Relaxed structures: Pd8SbP2

In Pd8SbP2, every Pd atom was replaced by Ni, Ag or Pt. Each began in the structure of Pd8SbP2, and the atoms and the lattice relaxed within its symmetry.

Pd8SbP2 (C2/m), relaxed in optPBE-vdW (VASP):
{"group": "C2/m", "cell": {"a": 7.465, "b": 10.953, "c": 4.446, "beta": 104.84}, "sites": [["P", "4h", 0, 0.323, 0.5], ["Pd", "4g", 0, 0.2475, 0], ["Pd", "4i", 0.1192, 0.5, 0.8129], ["Pd", "8j", 0.1968, 0.132, 0.5949], ["Sb", "2a", 0, 0, 0]]}

Pd8SbP2 (C2/m), relaxed in HSE06 (our DFT code):
{"group": "C2/m", "cell": {"a": 7.328, "b": 10.775, "c": 4.384, "beta": 104.75}, "sites": [["P", "4h", 0, 0.3227, 0.5], ["Pd", "4g", 0, 0.2468, 0], ["Pd", "4i", 0.1175, 0.5, 0.81], ["Pd", "8j", 0.1966, 0.1324, 0.5915], ["Sb", "2a", 0, 0, 0]]}

Pd8SbP2 (C2/m), relaxed in LDA (SIESTA):
{"group": "C2/m", "cell": {"a": 7.255, "b": 10.683, "c": 4.347, "beta": 105.44}, "sites": [["P", "4h", 0, 0.3222, 0.5], ["Pd", "4g", 0, 0.247, 0], ["Pd", "4i", 0.1172, 0.5, 0.8145], ["Pd", "8j", 0.1974, 0.1313, 0.595], ["Sb", "2a", 0, 0, 0]]}

Ni8SbP2 (C2/m), relaxed in PBEsol (our DFT code):
{"group": "C2/m", "cell": {"a": 6.665, "b": 9.908, "c": 4.063, "beta": 106.8}, "sites": [["Ni", "4g", 0, 0.2491, 0], ["Ni", "4i", 0.1061, 0.5, 0.8126], ["Ni", "8j", 0.1977, 0.1301, 0.5909], ["P", "4h", 0, 0.3187, 0.5], ["Sb", "2a", 0, 0, 0]]}

Ni8SbP2 (C2/m), relaxed in optPBE-vdW (VASP):
{"group": "C2/m", "cell": {"a": 6.803, "b": 10.087, "c": 4.138, "beta": 106.39}, "sites": [["Ni", "4g", 0, 0.25, 0], ["Ni", "4i", 0.1071, 0.5, 0.813], ["Ni", "8j", 0.1974, 0.1307, 0.5917], ["P", "4h", 0, 0.3194, 0.5], ["Sb", "2a", 0, 0, 0]]}

Ni8SbP2 (C2/m), relaxed in HSE06 (our DFT code):
{"group": "C2/m", "cell": {"a": 6.668, "b": 9.91, "c": 4.056, "beta": 106.1}, "sites": [["Ni", "4g", 0, 0.2489, 0], ["Ni", "4i", 0.1071, 0.5, 0.8122], ["Ni", "8j", 0.1967, 0.1312, 0.5875], ["P", "4h", 0, 0.3202, 0.5], ["Sb", "2a", 0, 0, 0]]}

Ag8SbP2 (C2/m), relaxed in PBEsol (our DFT code):
{"group": "C2/m", "cell": {"a": 7.885, "b": 11.078, "c": 4.589, "beta": 98.05}, "sites": [["Ag", "4g", 0, 0.2621, 0], ["Ag", "4i", 0.1488, 0.5, 0.8671], ["Ag", "8j", 0.185, 0.1314, 0.5773], ["P", "4h", 0, 0.3382, 0.5], ["Sb", "2a", 0, 0, 0]]}

Ag8SbP2 (C2/m), relaxed in optPBE-vdW (VASP):
{"group": "C2/m", "cell": {"a": 8.071, "b": 11.457, "c": 4.712, "beta": 97.72}, "sites": [["Ag", "4g", 0, 0.2618, 0], ["Ag", "4i", 0.1479, 0.5, 0.8605], ["Ag", "8j", 0.1851, 0.1307, 0.5804], ["P", "4h", 0, 0.3365, 0.5], ["Sb", "2a", 0, 0, 0]]}

Ag8SbP2 (C2/m), relaxed in HSE06 (our DFT code):
{"group": "C2/m", "cell": {"a": 7.995, "b": 11.398, "c": 4.656, "beta": 97.54}, "sites": [["Ag", "4g", 0, 0.2622, 0], ["Ag", "4i", 0.1484, 0.5, 0.8531], ["Ag", "8j", 0.1838, 0.1314, 0.5766], ["P", "4h", 0, 0.336, 0.5], ["Sb", "2a", 0, 0, 0]]}

Pt8SbP2 (C2/m), relaxed in PBEsol (our DFT code):
{"group": "C2/m", "cell": {"a": 7.428, "b": 13.378, "c": 3.639, "beta": 105.59}, "sites": [["P", "4h", 0, 0.3536, 0.5], ["Pt", "4g", 0, 0.2485, 0], ["Pt", "4i", 0.1395, 0.5, 0.8312], ["Pt", "8j", 0.1939, 0.1352, 0.5957], ["Sb", "2a", 0, 0, 0]]}

Pt8SbP2 (C2/m), relaxed in optPBE-vdW (VASP):
{"group": "C2/m", "cell": {"a": 7.577, "b": 13.749, "c": 3.68, "beta": 105.71}, "sites": [["P", "4h", 0, 0.3551, 0.5], ["Pt", "4g", 0, 0.2502, 0], ["Pt", "4i", 0.1399, 0.5, 0.8341], ["Pt", "8j", 0.1928, 0.1355, 0.5923], ["Sb", "2a", 0, 0, 0]]}

Pt8SbP2 (C2/m), relaxed in HSE06 (our DFT code):
{"group": "C2/m", "cell": {"a": 7.44, "b": 13.324, "c": 3.658, "beta": 105.28}, "sites": [["P", "4h", 0, 0.3538, 0.5], ["Pt", "4g", 0, 0.2506, 0], ["Pt", "4i", 0.1398, 0.5, 0.8307], ["Pt", "8j", 0.1933, 0.1345, 0.5912], ["Sb", "2a", 0, 0, 0]]}

Pt8SbP2 (C2/m), relaxed in LDA (SIESTA):
{"group": "C2/m", "cell": {"a": 7.45, "b": 13.193, "c": 3.621, "beta": 105.54}, "sites": [["P", "4h", 0, 0.353, 0.5], ["Pt", "4g", 0, 0.2466, 0], ["Pt", "4i", 0.1385, 0.5, 0.8341], ["Pt", "8j", 0.1959, 0.136, 0.5981], ["Sb", "2a", 0, 0, 0]]}

Ag8SbP2 (C2/m), held on the lattice of Pd8SbP2, relaxed in r2SCAN (our DFT code):
{"group": "C2/m", "cell": {"a": 7.371, "b": 10.82, "c": 4.387, "beta": 104.81}, "sites": [["Ag", "4g", 0, 0.2511, 0], ["Ag", "4i", 0.1323, 0.5, 0.8485], ["Ag", "8j", 0.1927, 0.1262, 0.5979], ["P", "4h", 0, 0.3262, 0.5], ["Sb", "2a", 0, 0, 0]]}

Ag8SbP2 (C2/m), held on the lattice of Pd8SbP2, relaxed in PBEsol (our DFT code):
{"group": "C2/m", "cell": {"a": 7.314, "b": 10.738, "c": 4.356, "beta": 105.04}, "sites": [["Ag", "4g", 0, 0.2508, 0], ["Ag", "4i", 0.1307, 0.5, 0.8452], ["Ag", "8j", 0.1934, 0.1263, 0.5973], ["P", "4h", 0, 0.3253, 0.5], ["Sb", "2a", 0, 0, 0]]}

Ag8SbP2 (C2/m), held on the lattice of Pd8SbP2, relaxed in optPBE-vdW (VASP):
{"group": "C2/m", "cell": {"a": 7.465, "b": 10.954, "c": 4.446, "beta": 104.84}, "sites": [["Ag", "4g", 0, 0.251, 0], ["Ag", "4i", 0.1323, 0.5, 0.8492], ["Ag", "8j", 0.1928, 0.1264, 0.5966], ["P", "4h", 0, 0.3265, 0.5], ["Sb", "2a", 0, 0, 0]]}

Ag8SbP2 (C2/m), held on the lattice of Pd8SbP2, relaxed in HSE06 (our DFT code):
{"group": "C2/m", "cell": {"a": 7.328, "b": 10.775, "c": 4.384, "beta": 104.76}, "sites": [["Ag", "4g", 0, 0.2511, 0], ["Ag", "4i", 0.1313, 0.5, 0.844], ["Ag", "8j", 0.1927, 0.1259, 0.597], ["P", "4h", 0, 0.3249, 0.5], ["Sb", "2a", 0, 0, 0]]}
